Trigonal CuMnAlF6 from first principles

The starting structure is that of LiPdGaF6 (P-31c), with Pd replaced by Mn, Ga replaced by Al, and Li replaced by Cu.

VASP relaxed the atoms and the lattice in PBE+U, with PBE PAW potentials (F, Al, Mn_pv, Cu), a 520 eV cutoff, Gaussian smearing of 0.05 eV, U = 3.9 eV on Mn d and 5×5×3 k-points along the computed cell's own vectors. r2SCAN was run once at that geometry, with no U, from the same starting spins. The spins are collinear and spin–orbit coupling is left out, so no moment has an orbital part. An atom's moment is the part within a sphere round it, so the atoms' moments needn't add up to the cell's. In a test, such moments on V to Ni lay typically 0.2 to 0.4 μB from measured ordered moments. In a test, a search of spin orders like the one below ended with antiparallel spins for three in four known antiferromagnets, and with parallel ones for seven in eight ferromagnets.

Computing times, on virtual CPUs of a shared server
Method | k-points | Work | Runs | Total CPU time
PBE+U (VASP) | 5×5×3 | 1 cell of 18 atoms, relaxed | 3 | 32 min
r2SCAN (VASP) | 5×5×3 | 1 cell of 18 atoms, fixed geometry | 1 | 39 min
A total includes any relaxation, mostly from another method's geometry, and further runs for band edges, spin states, other properties or references, whose cells and meshes can differ.

The PBE+U formation energy is against the pure elements, each relaxed by the same method but with no U on Mn. It includes the fitted corrections of Wang et al. (2021) that the Materials Project uses: −0.462 eV for each F and −1.668 eV for each Mn. In a test on known compounds, such values lay typically 0.05 eV per atom from measured enthalpies, and over 0.18 in one case of ten. It doesn't show whether the crystal is stable against other compounds.

Net spin moment of the 18-atom cell: PBE+U gives 10.00 μB, r2SCAN gives 10.00 μB
Formation energy: PBE+U gives −2.916 eV/atom
Volume: PBE+U gives 12.12 Å³ per atom

In PBE+U the state given has parallel spins, and a gap at the computed k-points. Its spins started with sizes of 5 μB on Mn and 1 μB on Cu. The crystal was first relaxed from a start with parallel spins, and one other pattern of signs was then tried at that geometry. The first state is the one given. The other had antiparallel spins that cancel, and lay within 1 meV per atom of Mn of it, above or below. So small a difference leaves the true order open. The relaxation kept the symmetry of the atoms and their starting spins. Any distortions of under 0.02 Å were then averaged out.

The crystal is trigonal, P-31c (No. 163), with a = 5.267 Å, c = 9.082 Å. These and the sites are of the conventional cell, and the computed one has 18 atoms.

Element | Site | Position | Spin moment in PBE+U (μB) | Spin moment in r2SCAN (μB)
F | 12i | 0.0586, 0.3707, 0.3667 | 0.02 | 0.02
Al | 2c | 1/3, 2/3, 1/4 | 0.00 | 0.01
Mn | 2b | 0, 0, 0 | 4.70 | 4.65
Cu | 2d | 2/3, 1/3, 1/4 | 0.01 | 0.01